Relaxed structures: Sc3AlN4

The Al and Sc atoms of Sc3AlN4 were arranged in different patterns on the sites that they share. All patterns used one cell of 16 atoms with 8 of these sites, and the atoms and the lattice relaxed.

Sc3AlN4 (P2/m), relaxed in optB88-vdW (CP2K):
{"group": "P2/m", "cell": {"a": 5.421, "b": 3.119, "c": 10.341, "beta": 99.82}, "sites": [["Al", "2m", 0.1217, 0, 0.3737], ["N", "1a", 0, 0, 0], ["N", "1e", 0.5, 0.5, 0], ["N", "1f", 0, 0.5, 0.5], ["N", "1g", 0.5, 0, 0.5], ["N", "2m", 0.2408, 0, 0.7448], ["N", "2n", 0.2413, 0.5, 0.2606], ["Sc", "2m", 0.3748, 0, 0.1299], ["Sc", "2n", 0.1242, 0.5, 0.8722], ["Sc", "2n", 0.3688, 0.5, 0.619]]}

Sc3AlN4 (C2/m), relaxed in optB88-vdW (CP2K):
{"group": "C2/m", "cell": {"a": 10.316, "b": 3.115, "c": 5.418, "beta": 99.55}, "sites": [["Al", "2a", 0, 0, 0], ["N", "4i", 0.1175, 0.5, 0.8835], ["N", "4i", 0.1239, 0, 0.3676], ["Sc", "2d", 0, 0.5, 0.5], ["Sc", "4i", 0.2492, 0, 0.7527]]}

Sc3AlN4 (P21/m), relaxed in optB88-vdW (CP2K):
{"group": "P2_1/m", "cell": {"a": 5.404, "b": 3.115, "c": 10.323, "beta": 99.62}, "sites": [["Al", "2e", 0.3772, 0.25, 0.3792], ["N", "2e", 0.0045, 0.25, 0.2566], ["N", "2e", 0.2517, 0.25, 0.9995], ["N", "2e", 0.2687, 0.75, 0.4951], ["N", "2e", 0.4936, 0.75, 0.2599], ["Sc", "2e", 0.1258, 0.75, 0.1292], ["Sc", "2e", 0.1301, 0.25, 0.6204], ["Sc", "2e", 0.3768, 0.75, 0.871]]}

Sc3AlN4 (started in R-3m), relaxed in optB88-vdW (CP2K):
{"group": "C2/m", "cell": {"a": 5.403, "b": 3.12, "c": 10.3, "beta": 100.07}, "sites": [["Al", "2c", 0, 0, 0.5], ["N", "4i", 0.1234, 0, 0.8706], ["N", "4i", 0.1296, 0.5, 0.3884], ["Sc", "2b", 0, 0.5, 0], ["Sc", "4i", 0.247, 0.5, 0.7409]]}
